Relaxed structures: Ag

Films of Ag with (001) faces were cut to different thicknesses. Each has the bulk's composition, and bare surfaces. The in-plane lattice was held at the bulk's, and all atoms relaxed.

The (001) surface of Ag (Fm-3m), 4.1 Å film, relaxed in PBEsol (Quantum ESPRESSO):
2
Lattice="2.8674 0 0 0 2.8674 0 0 0 15.0524" pbc="T T F"
Ag 1.434 1.434 6.541
Ag 0 0 8.512

The (001) surface of Ag (Fm-3m), 6.2 Å film, relaxed in PBEsol (Quantum ESPRESSO):
3
Lattice="2.8674 0 0 0 2.8674 0 0 0 17.1048" pbc="T T F"
Ag 1.434 1.434 6.561
Ag 0 0 8.552
Ag 1.434 1.434 10.544

The (001) surface of Ag (Fm-3m), 8.2 Å film, relaxed in PBEsol (Quantum ESPRESSO):
4
Lattice="2.8674 0 0 0 2.8674 0 0 0 19.1572" pbc="T T F"
Ag 1.434 1.434 6.566
Ag 0 0 8.559
Ag 1.434 1.434 10.598
Ag 0 0 12.591

The (001) surface of Ag (Fm-3m), 10.3 Å film, relaxed in PBEsol (Quantum ESPRESSO):
5
Lattice="2.8674 0 0 0 2.8674 0 0 0 21.2096" pbc="T T F"
Ag 1.434 1.434 6.589
Ag 0 0 8.575
Ag 1.434 1.434 10.605
Ag 0 0 12.635
Ag 1.434 1.434 14.621
